Relaxed structures: TiMo3C2N2

Films of TiMo3C2N2 with (11-20) faces were cut to different thicknesses. Each has the bulk's composition, and bare surfaces. Indices refer to the conventional cell of the ordered crystal (P-3m1). The in-plane lattice was held at the bulk's, and all atoms relaxed.

TiMo3C2N2 (P-3m1), relaxed in LDA:
{"group": "P-3m1", "cell": {"a": 2.851, "c": 11.084}, "sites": [["C", "2d", "1/3", "2/3", 0.1308], ["Mo", "1a", 0, 0, 0], ["Mo", "2c", 0, 0, 0.2533], ["N", "2d", "1/3", "2/3", 0.3772], ["Ti", "1b", 0, 0, 0.5]]}

The (11-20) surface of TiMo3C2N2 (P-3m1), 4.3 Å film, relaxed in LDA:
24
Lattice="11.0837 0 0 0 4.9384 0 0 0 15.8512" pbc="T T F"
C 9.672 0.93 6.607
N 6.834 0.954 6.629
Mo 0 2.469 6.61
Ti 5.542 2.469 6.569
C 1.411 4.009 6.607
N 4.25 3.985 6.629
Mo 8.26 2.327 6.652
Mo 2.824 2.611 6.652
Mo 0 0 7.926
Mo 2.818 0.039 7.926
Ti 5.542 0 7.926
C 1.375 1.633 7.926
N 4.274 1.624 7.926
N 6.81 3.315 7.926
C 9.709 3.306 7.926
Mo 8.265 4.899 7.926
C 9.672 0.93 9.244
N 6.834 0.954 9.222
Mo 8.26 2.327 9.199
Mo 0 2.469 9.241
Mo 2.824 2.611 9.199
C 1.411 4.009 9.244
N 4.25 3.985 9.222
Ti 5.542 2.469 9.282

The (11-20) surface of TiMo3C2N2 (P-3m1), 5.7 Å film, relaxed in LDA:
32
Lattice="11.0837 0 0 0 4.9384 0 0 0 17.2769" pbc="T T F"
C 9.687 0.931 6.611
N 6.827 0.956 6.641
C 1.396 4.008 6.611
N 4.257 3.983 6.641
Mo 8.285 2.319 6.654
Mo 0 2.469 6.699
Ti 5.542 2.469 6.66
Mo 2.798 2.619 6.654
Mo 0 0 7.839
Ti 5.542 0 7.79
Mo 2.829 0.018 7.892
C 1.45 1.629 7.888
N 4.228 1.634 7.897
N 6.855 3.305 7.897
C 9.634 3.31 7.888
Mo 8.255 4.92 7.892
N 6.855 0.836 9.38
C 9.634 0.841 9.388
Mo 0 2.469 9.438
Mo 2.829 2.487 9.385
Mo 8.255 2.451 9.385
C 1.45 4.098 9.388
N 4.228 4.103 9.38
Ti 5.542 2.469 9.487
Mo 0 0 10.578
Ti 5.542 0 10.617
Mo 2.798 0.15 10.623
N 4.257 1.513 10.636
N 6.827 3.425 10.636
Mo 8.285 4.789 10.623
C 1.396 1.539 10.666
C 9.687 3.4 10.666

The (11-20) surface of TiMo3C2N2 (P-3m1), 7.1 Å film, relaxed in LDA:
40
Lattice="11.0837 0 0 0 4.9384 0 0 0 18.7025" pbc="T T F"
C 9.674 0.941 6.619
N 6.84 0.969 6.646
Mo 8.283 2.36 6.611
Mo 0 2.469 6.636
Ti 5.542 2.469 6.627
Mo 2.8 2.579 6.611
C 1.41 3.998 6.619
N 4.244 3.969 6.646
Mo 0 0 7.833
Ti 5.542 0 7.813
Mo 2.819 0.006 7.91
C 1.433 1.639 7.904
N 4.217 1.634 7.916
N 6.866 3.304 7.916
C 9.651 3.299 7.904
Mo 8.265 4.933 7.91
N 6.877 0.818 9.351
C 9.606 0.821 9.351
Mo 0 2.469 9.351
Mo 2.826 2.477 9.351
Ti 5.542 2.469 9.351
Mo 8.258 2.461 9.351
C 1.477 4.118 9.351
N 4.207 4.121 9.351
Mo 2.819 0.006 10.792
C 1.433 1.639 10.799
N 4.217 1.634 10.786
N 6.866 3.304 10.786
C 9.651 3.299 10.799
Mo 8.265 4.933 10.792
Mo 0 0 10.869
Ti 5.542 0 10.889
C 9.674 0.941 12.084
N 6.84 0.969 12.056
Mo 8.283 2.36 12.091
Mo 0 2.469 12.067
Ti 5.542 2.469 12.075
Mo 2.8 2.579 12.091
C 1.41 3.998 12.084
N 4.244 3.969 12.056
